Be2CdZnO4 (P3m1)

This crystal was built from Be2HgZnTe4 (P3m1; itself made from ZnTe by substitution) by replacing Hg by Cd, then replacing Te by O.

How was it computed?
Our DFT code relaxed the cell in r2SCAN, with our DFT code's soft PAW datasets, plane waves to 500 eV, Gaussian smearing of 0.02 eV. That geometry also served for the hybrid HSE06 (our DFT code). A copy was also relaxed with PBEsol (our DFT code).

Computing times, on virtual CPUs of a shared AMD EPYC server
Method | k-points | One run
r2SCAN (our DFT code) | 10×10×3 | 39 s on 1 CPU
PBEsol (our DFT code) | 10×10×3 | 27 s on 1 CPU
r2SCAN+D3(BJ)-ATM (our DFT code) | 10×10×3 | 14 s on 1 CPU
HSE06 (our DFT code) | 5×5×2 | 33 s on 1 CPU
DD-r2SCANH+SOC (our DFT code) | 6×6×2 | 3.2 min on 2 CPUs
One run is the wall time to compute the 8-atom cell from scratch, at fixed geometry with those k-points, plus any analysis of its bands, orbitals and charges, which differs between methods. One run of DD-r2SCANH+SOC (our DFT code) leaves out the run for its permittivity. Semilocal runs correct the energies, forces and stresses of HSE06 (our DFT code) for a coarse k-mesh, and a single run's time leaves them out.

The HSE06 k-mesh is coarse, which can put its gap about 0.05 eV off.

What does the calculation predict?
Method | Band gap (eV) | Formation energy (eV/atom) | Volume per atom (Å³) | Bulk modulus (GPa)
r2SCAN | 0.84 | −1.940 | 10.07 | n/a
HSE06 | 1.90 | n/a | n/a | n/a
PBEsol | 0.42 | −1.797 | 10.00 | 146

In r2SCAN the gap is direct; the valence edge is mainly O p; the conduction edge is mainly Cd s and O p. The hybrid DD-r2SCANH+SOC in our DFT code disagrees on the band gap, giving 2.68 eV. GAM in the program VASP disagrees on the volume per atom, giving 10.97 Å³.

What is known of its stability?
At 0 K, r2SCAN finds no imaginary vibration at the zone centre.

Where are the atoms?
{"space_group": "P3m1 (No. 156)", "abc_angstrom": [2.992, 2.992, 10.392], "angles": [90, 90, 120], "sites": [["Be", "1c", 0.6667, 0.3333, 0.2864], ["Be", "1b", 0.3333, 0.6667, 0.4898], ["Zn", "1c", 0.6667, 0.3333, 0.7242], ["O", "1b", 0.3333, 0.6667, 0.236], ["O", "1c", 0.6667, 0.3333, 0.4385], ["O", "1b", 0.3333, 0.6667, 0.6412], ["O", "1c", 0.6667, 0.3333, 0.9067], ["Cd", "1b", 0.3333, 0.6667, 0.0271]]}